Crystal record: CsPbCl2Br (P4/mmm)

The starting structure is that of CsPbI2Br (P4/mmm), with I replaced by Cl.

VASP relaxed the cell in PBEsol, with PBE PAW potentials (Cl, Br, Cs_sv, Pb_d), a 450 eV cutoff, Gaussian smearing of 0.02 eV. That geometry also served for G0W0@PBE (ABINIT) and SCAN (GPAW). A copy was also relaxed with the machine-learned potential SevenNet-l3i5.

Computing times, on virtual CPUs of a shared server
Method | k-points | One run
PBEsol (VASP) | 4×4×4 | not given
SCAN (GPAW) | 4×4×4 | 84 s on 2 CPUs
G0W0@PBE (ABINIT) | 2×2×2 | not given
SevenNet-l3i5 | n/a | under 1 s on 1 CPU
One run is the wall time to compute the 5-atom cell from scratch, at fixed geometry with those k-points, plus any analysis of its bands, orbitals and charges, which differs between methods.

A machine-learned potential finds that this structure, once disturbed, distorts and gains at least 16 meV per atom. The G0W0@PBE gap is rough, as its k-mesh is coarse. Spin-orbit coupling is left out of the properties listed below, though the crystal holds Pb. The formation energy's elemental references include the Br2 molecule.

Band gap (eV): PBEsol gives 1.53, G0W0@PBE gives 2.71, SCAN gives 1.87
Formation energy (eV/atom): PBEsol gives −1.489, SevenNet-l3i5 gives −1.506
Volume per atom (Å³): PBEsol gives 37.25, SevenNet-l3i5 gives 39.61
Bulk modulus (GPa): PBEsol gives 24, SevenNet-l3i5 gives 19
Harmonic-mean electron mass (m_e): PBEsol gives 0.200, SCAN gives 0.214
Harmonic-mean hole mass (m_e): PBEsol gives 0.16, SCAN gives 0.18

In PBEsol the gap is direct; the valence edge is mainly Cl p, Pb s and Br p; the conduction edge is mainly Pb p.

At 0 K, PBEsol finds it unstable, with imaginary vibration at the zone centre (down to 40i cm⁻¹).

The crystal is tetragonal (P4/mmm). Its primitive cell in POSCAR format:
CsPbCl2Br
1.0
5.6173 0 0
0 0 -5.6173
0 5.9019 0
Cl Br Cs Pb
2 1 1 1
Direct
0 0.5 0
0.5 0 0
0 0 0.5
0.5 0.5 0.5
0 0 0

Pb has 2 Br at 2.95 and 4 Cl at 2.81 Å.